Crystal record: ScBi7O4S8 (I4mm)

ScBi7O4S8 was modelled from Bi2OS2 (P4/nmm) by replacing 12.5% of the Bi by Sc in an ordered pattern.

We optimised the atoms and lattice with plane-wave r2SCAN+D3(BJ) in VASP, keeping the symmetry. We then ran the hybrid HSE06+D3(BJ) (VASP) on the result.

Computing times, on virtual CPUs of a shared Intel Xeon server
Method | k-points | One run
r2SCAN+D3(BJ) (VASP) | 6×6×6 | 3.6 min on 16 CPUs
HSE06+D3(BJ) (VASP) | 3×3×3 | 34 min on 16 CPUs
One run is the wall time to compute the 20-atom cell from scratch, at fixed geometry with those k-points, plus any analysis of its bands, orbitals and charges, which differs between methods.

Spin-orbit coupling is left out of the properties listed below, though the crystal holds Bi. The formation energy's elemental references include the S8 molecule.

{"space_group": "I4mm (No. 107)", "abc_angstrom": [5.532, 5.532, 27.802], "angles": [90, 90, 90], "sites": [["O", "8c", 0.2565, 0.2565, 0.252], ["S", "2a", 0, 0, 0.9477], ["S", "2a", 0, 0, 0.446], ["S", "4b", 0, 0.5, 0.0532], ["S", "2a", 0, 0, 0.1579], ["S", "2a", 0, 0, 0.6565], ["S", "4b", 0, 0.5, 0.342], ["Sc", "2a", 0, 0, 0.7852], ["Bi", "2a", 0, 0, 0.2974], ["Bi", "4b", 0, 0.5, 0.2064], ["Bi", "2a", 0, 0, 0.0677], ["Bi", "2a", 0, 0, 0.5665], ["Bi", "4b", 0, 0.5, 0.4321]]}

Its r2SCAN+D3(BJ) energy of mixing from Bi2OS2 and Sc2OS2 in the P4/nmm structure is −4 meV/atom.

Property | Method and value
Band gap (eV) | r2SCAN+D3(BJ) gives 1.00, HSE06+D3(BJ) gives 1.15
Formation energy (eV/atom) | r2SCAN+D3(BJ) gives −1.066
Volume per atom (Å³) | r2SCAN+D3(BJ) gives 21.27

In r2SCAN+D3(BJ) the gap is direct in this ordered cell; the valence edge is mainly S p and Bi s; the conduction edge is mainly Bi p. Local-orbital LDA in the program SIESTA disagrees on the band gap, giving 0.71 eV.